SnGeSe2S (P21)

SnGeSe2S was built from SnGeSe3 (P21/c) by replacing 33.3% of the Se by S in an ordered pattern.

How was it computed?
The geometry is from r2SCAN+rVV10 (VASP, 500 eV cutoff) under symmetry constraints. Single-point runs followed with the hybrid HSE06 (VASP). Values from rev-vdW-DF2 (VASP) follow a separate relaxation.

Computing times, on virtual CPUs of a shared Intel Xeon server
Method | k-points | One run
r2SCAN+rVV10 (VASP) | 3×2×3 | 4.9 min on 8 CPUs
rev-vdW-DF2 (VASP) | 3×2×3 | 3.6 min on 6 CPUs
r2SCAN-L (VASP) | 3×2×3 | 5.5 min on 4 CPUs
HSE12s (VASP) | 2×1×2 | 4.8 min on 12 CPUs
HSE06 (VASP) | 2×1×2 | 3.3 min on 12 CPUs
One run is the wall time to compute the 20-atom cell from scratch, at fixed geometry with those k-points, plus any analysis of its bands, orbitals and charges, which differs between methods.

The formation energy's elemental references include the S8 molecule.

Where are the atoms?
data_SnGeSe2S
_symmetry_space_group_name_H-M 'P21'
_symmetry_Int_Tables_number 4
_cell_length_a 7.087
_cell_length_b 10.441
_cell_length_c 7.423
_cell_angle_alpha 90
_cell_angle_beta 104.97
_cell_angle_gamma 90
loop_
_atom_site_label
_atom_site_fract_x
_atom_site_fract_y
_atom_site_fract_z
Ge1 0.2486 0.2953 0.3217
Ge2 0.7583 0.2035 0.3156
S1 0.6876 0.3065 0.0471
Se1 0.1858 0.1827 0.0411
Se2 0.1403 0.5043 0.2303
Se3 0.3396 0.4925 0.7748
Se4 0.578 0.2979 0.5153
S2 0.0674 0.2103 0.5011
Sn1 0.0186 0.9113 0.1244
Sn2 0.4949 0.5957 0.1279

What is known of its stability?
Its r2SCAN+rVV10 energy of mixing from SnGeSe3 and SnGeS3 in the P21/c structure is +5 meV/atom.

What does the calculation predict?
Band gap (eV): r2SCAN+rVV10 gives 1.21, HSE06 gives 1.70, rev-vdW-DF2 gives 0.82
Formation energy (eV/atom): r2SCAN+rVV10 gives −0.408, rev-vdW-DF2 gives −0.377
Volume per atom (Å³): r2SCAN+rVV10 gives 26.53, rev-vdW-DF2 gives 26.50
Harmonic-mean electron mass (m_e): r2SCAN+rVV10 gives 0.603, rev-vdW-DF2 gives 0.630

In r2SCAN+rVV10 the gap is indirect; the conduction edge is mainly Se p and Ge s.